Relaxed structures: Ti3Hg

In Ti3Hg, every Hg atom was replaced by Sb, Ir or Pt. Each began in the structure of Ti3Hg, and the atoms and the lattice relaxed within its symmetry.

Ti3Hg (Pm-3n), relaxed in r2SCAN (VASP):
{"group": "Pm-3n", "cell": {"a": 5.176}, "sites": [["Hg", "2a", 0, 0, 0], ["Ti", "6c", 0, 0.5, 0.25]]}

Ti3Ir (Pm-3n), held on the lattice of Ti3Hg, relaxed in r2SCAN (VASP):
{"group": "Pm-3n", "cell": {"a": 5.176}, "sites": [["Ir", "2a", 0, 0, 0], ["Ti", "6c", 0, 0.5, 0.25]]}

Ti3Ir (Pm-3n), held on the lattice of Ti3Hg, relaxed in PBE (VASP):
{"group": "Pm-3n", "cell": {"a": 5.195}, "sites": [["Ir", "2a", 0, 0, 0], ["Ti", "6c", 0, 0.5, 0.25]]}
